Relaxed structures: SnGe4Si

One point defect at a time was put into SnGe4Si: Ge-on-Si antisite; Ge vacancy (site 2 of 4). The perfect cell has 30 atoms. Its lattice was held, and the atoms relaxed.

A neutral Ge-on-Si antisite in SnGe4Si (Imm2), 30-atom cell, relaxed in PBEsol (GPAW):
30
Lattice="-4.104 -8.1764 0 8.208 -4.0882 0 -2.052 6.1323 8.6667" pbc="T T T"
Ge -2.052 -8.168 1.318
Ge 2.06 -8.173 1.317
Ge -2.052 -4.088 1.325
Ge 2.044 -4.092 1.317
Ge 6.156 -4.096 1.318
Sn -2.045 -6.132 2.933
Sn 2.052 -6.132 2.928
Sn -2.059 -2.045 2.933
Sn 2.02 -2.042 2.908
Sn 6.188 -2.046 2.908
Si 0.005 -6.118 4.469
Si 4.099 -6.147 4.469
Si -0.009 -2.038 4.469
Ge 4.104 -2.044 4.46
Si 0.009 2.038 4.469
Ge -4.104 -4.098 5.806
Ge 0 -4.079 5.806
Ge 4.102 -4.122 5.824
Ge 0 0 5.808
Ge 4.106 0.034 5.824
Ge -2.052 -4.088 7.203
Ge 2.047 -4.089 7.208
Ge -2.051 -0.008 7.207
Ge 2.051 0.008 7.207
Ge -2.047 4.089 7.208
Ge 2.052 -6.132 8.606
Ge -2.048 -2.048 8.608
Ge 2.058 -2.039 8.601
Ge -2.058 2.039 8.601
Ge 2.048 2.048 8.608

A neutral Ge vacancy (site 2 of 4) in SnGe4Si (Imm2), 30-atom cell, relaxed in PBEsol (GPAW):
29
Lattice="-4.104 -8.1764 0 8.208 -4.0882 0 -2.052 6.1323 8.6667" pbc="T T T"
Ge -2.153 -8.167 1.231
Ge -1.951 -4.098 1.231
Ge 6.228 -4.128 1.241
Ge 1.98 -4.048 1.241
Ge 2.052 -8.176 1.351
Sn -2.052 -6.132 2.945
Sn 2.021 -6.085 2.94
Sn -2.095 -2.08 2.924
Sn 6.187 -2.091 2.94
Sn 2.095 -2.008 2.924
Si 0 -2.044 4.449
Si 4.066 -6.167 4.536
Si 4.142 -2.01 4.536
Si 0.004 -6.201 4.556
Si -0.004 2.112 4.556
Ge -0.004 -4.085 5.799
Ge 4.104 -4.088 5.818
Ge 0.004 -0.003 5.799
Ge -4.336 -4.069 6.023
Ge 4.336 -0.02 6.023
Ge -2.098 -4.074 7.188
Ge 2.098 -0.014 7.188
Ge 2.042 -4.165 7.25
Ge -2.042 0.077 7.25
Ge 6.148 1.703 8.319
Ge -2.044 2.385 8.319
Ge 2.059 -2.067 8.631
Ge -2.059 -2.022 8.631
Ge 2.052 2.044 8.621
